Relaxed structures: SbGaTe3

Sheets with different numbers of (001) layers were taken from layered SbGaTe3, stacked as in the bulk. Indices refer to the conventional cell of the ordered crystal (P21/m). Each sheet stands free in vacuum, and its atoms and in-plane lattice relaxed.

SbGaTe3 (P21/m), relaxed in HSE06+D3 (VASP):
{"group": "P2_1/m", "cell": {"a": 6.831, "b": 4.229, "c": 11.795, "beta": 99.32}, "sites": [["Ga", "2e", 0.0207, 0.75, 0.2593], ["Sb", "2e", 0.4429, 0.75, 0.8233], ["Te", "2e", 0.1222, 0.75, 0.636], ["Te", "2e", 0.2091, 0.25, 0.9392], ["Te", "2e", 0.3987, 0.75, 0.3239]]}

SbGaTe3 (P21/m), relaxed in rVV10 (our DFT code):
{"group": "P2_1/m", "cell": {"a": 7.021, "b": 4.32, "c": 11.418, "beta": 98.09}, "sites": [["Ga", "2e", 0.0253, 0.75, 0.2597], ["Sb", "2e", 0.4372, 0.75, 0.8264], ["Te", "2e", 0.1198, 0.75, 0.6297], ["Te", "2e", 0.2012, 0.25, 0.951], ["Te", "2e", 0.399, 0.75, 0.33]]}

SbGaTe3 (P21/m), relaxed in r2SCAN+D3(BJ) (our DFT code):
{"group": "P2_1/m", "cell": {"a": 6.888, "b": 4.231, "c": 11.537, "beta": 98.71}, "sites": [["Ga", "2e", 0.0197, 0.75, 0.2584], ["Sb", "2e", 0.442, 0.75, 0.8252], ["Te", "2e", 0.1213, 0.75, 0.6342], ["Te", "2e", 0.2062, 0.25, 0.9451], ["Te", "2e", 0.3936, 0.75, 0.325]]}

A sheet of SbGaTe3 (P21/m), 1 layer, relaxed in HSE06+D3 (VASP):
10
Lattice="6.8366 0 0 0 4.2331 0 0 0 21.3749" pbc="T T F"
Te 1.528 3.175 6.437
Te 4.741 1.058 6.932
Ga 0.367 1.058 7.666
Sb 3.355 3.175 8.625
Te 1.549 1.058 9.981
Te 5.288 3.175 11.393
Sb 3.481 1.058 12.75
Ga 6.469 3.175 13.709
Te 2.095 3.175 14.443
Te 5.309 1.058 14.938

A sheet of SbGaTe3 (P21/m), 1 layer, relaxed in rVV10 (our DFT code):
10
Lattice="7.0098 0 0 0 4.3135 0 0 0 21.3749" pbc="T T F"
Te 1.482 3.235 6.448
Te 4.797 1.078 6.979
Ga 0.303 1.078 7.704
Sb 3.359 3.235 8.71
Te 1.5 1.078 10.107
Te 5.51 3.235 11.268
Sb 3.651 1.078 12.665
Ga 6.706 3.235 13.67
Te 2.213 3.235 14.396
Te 5.528 1.078 14.927

A sheet of SbGaTe3 (P21/m), 1 layer, relaxed in r2SCAN+D3(BJ) (our DFT code):
10
Lattice="6.8985 0 0 0 4.2346 0 0 0 21.3749" pbc="T T F"
Te 1.494 3.176 6.485
Te 4.785 1.059 7.003
Ga 0.353 1.059 7.723
Sb 3.358 3.176 8.684
Te 1.53 1.059 10.053
Te 5.368 3.176 11.322
Sb 3.54 1.059 12.691
Ga 6.545 3.176 13.652
Te 2.113 3.176 14.372
Te 5.404 1.059 14.889

A sheet of SbGaTe3 (P21/m), 2 layers, relaxed in rVV10 (our DFT code):
20
Lattice="7.0115 0 0 0 4.317 0 0 0 32.6817" pbc="T T F"
Te 1.446 3.238 6.436
Te 4.765 1.079 6.964
Ga 0.27 1.079 7.693
Sb 3.331 3.238 8.694
Te 1.473 1.079 10.094
Te 5.489 3.238 11.232
Sb 3.636 1.079 12.637
Ga 6.735 3.238 13.619
Te 2.234 3.238 14.406
Te 5.54 1.079 14.87
Te 6.879 3.238 17.812
Te 3.174 1.079 18.275
Ga 5.685 1.079 19.062
Sb 1.772 3.238 20.045
Te 6.931 1.079 21.449
Te 3.935 3.238 22.588
Sb 2.077 1.079 23.988
Ga 5.138 3.238 24.989
Te 0.644 3.238 25.718
Te 3.963 1.079 26.246

A sheet of SbGaTe3 (P21/m), 2 layers, relaxed in r2SCAN+D3(BJ) (our DFT code):
20
Lattice="6.8942 0 0 0 4.233 0 0 0 32.6817" pbc="T T F"
Te 1.556 3.175 6.44
Te 4.844 1.058 6.958
Ga 0.416 1.058 7.679
Sb 3.422 3.175 8.64
Te 1.591 1.058 10.009
Te 5.432 3.175 11.265
Sb 3.602 1.058 12.633
Ga 6.636 3.175 13.586
Te 2.202 3.175 14.343
Te 5.478 1.058 14.812
Te 6.734 3.175 17.869
Te 3.115 1.058 18.339
Ga 5.576 1.058 19.095
Sb 1.716 3.175 20.049
Te 6.78 1.058 21.416
Te 3.727 3.175 22.673
Sb 1.896 1.058 24.042
Ga 4.902 3.175 25.003
Te 0.474 3.175 25.724
Te 3.762 1.058 26.241
